Relaxed structures: PdNi2B

Films of PdNi2B with (001) faces were cut to different thicknesses. Each has the bulk's composition, and bare surfaces. Indices refer to the conventional cell of the ordered crystal (Cmcm). The in-plane lattice was held at the bulk's, and all atoms relaxed.

The (001) surface of PdNi2B (Cmcm), 6.6 Å film, relaxed in r2SCAN:
8
Lattice="2.954 0 0 -1.477 4.1628 0 0 0 18.7806" pbc="T T F"
Ni 1.477 2.798 6.613
Pd 1.477 0.5 7.65
B 0 2.221 7.825
Ni 1.477 2.955 9.015
Ni 0 1.208 9.765
B 1.477 1.942 10.956
Pd 0 3.662 11.131
Ni 0 1.365 12.168

The (001) surface of PdNi2B (Cmcm), 6.6 Å film, relaxed in PBEsol:
8
Lattice="2.9456 0 0 -1.4728 4.1298 0 0 0 18.7806" pbc="T T F"
Ni 1.473 2.789 6.605
Pd 1.473 0.502 7.657
B 0 2.198 7.82
Ni 1.473 2.937 9.013
Ni 0 1.193 9.768
B 1.473 1.932 10.961
Pd 0 3.627 11.124
Ni 0 1.341 12.176

The (001) surface of PdNi2B (Cmcm), 10.0 Å film, relaxed in r2SCAN:
12
Lattice="2.954 0 0 -1.477 4.1628 0 0 0 22.105" pbc="T T F"
Ni 1.477 2.859 6.595
Pd 1.477 0.562 7.663
B 0 2.269 7.797
Ni 1.477 2.978 8.981
Ni 0 1.253 9.81
B 1.477 1.916 11.052
Pd 0 3.644 11.052
Ni 0 1.253 12.295
Ni 1.477 2.978 13.124
B 0 2.269 14.308
Pd 1.477 0.562 14.442
Ni 1.477 2.859 15.51

The (001) surface of PdNi2B (Cmcm), 10.0 Å film, relaxed in PBEsol:
12
Lattice="2.9456 0 0 -1.4728 4.1298 0 0 0 22.105" pbc="T T F"
Ni 1.473 2.845 6.591
Pd 1.473 0.559 7.669
B 0 2.243 7.796
Ni 1.473 2.96 8.983
Ni 0 1.234 9.809
B 1.473 1.909 11.052
Pd 0 3.608 11.052
Ni 0 1.234 12.296
Ni 1.473 2.96 13.122
B 0 2.243 14.309
Pd 1.473 0.559 14.436
Ni 1.473 2.845 15.514

The (001) surface of PdNi2B (Cmcm), 13.3 Å film, relaxed in r2SCAN:
16
Lattice="2.954 0 0 -1.477 4.1628 0 0 0 25.4293" pbc="T T F"
Ni 1.477 2.787 6.587
Pd 1.477 0.492 7.652
B 0 2.204 7.79
Ni 1.477 2.909 8.98
Ni 0 1.18 9.793
B 1.477 1.865 11.008
Pd 0 3.583 11.067
Ni 0 1.226 12.26
Ni 1.477 2.936 13.169
Pd 1.477 0.58 14.362
B 0 2.298 14.422
Ni 1.477 2.983 15.636
Ni 0 1.254 16.449
B 1.477 1.959 17.639
Pd 0 3.671 17.777
Ni 0 1.375 18.843

The (001) surface of PdNi2B (Cmcm), 13.3 Å film, relaxed in PBEsol:
16
Lattice="2.9456 0 0 -1.4728 4.1298 0 0 0 25.4293" pbc="T T F"
Ni 1.473 2.781 6.583
Pd 1.473 0.495 7.659
B 0 2.183 7.79
Ni 1.473 2.895 8.983
Ni 0 1.166 9.794
B 1.473 1.86 11.013
Pd 0 3.551 11.066
Ni 0 1.209 12.266
Ni 1.473 2.921 13.164
Pd 1.473 0.579 14.363
B 0 2.27 14.417
Ni 1.473 2.963 15.635
Ni 0 1.234 16.446
B 1.473 1.946 17.639
Pd 0 3.635 17.77
Ni 0 1.349 18.846
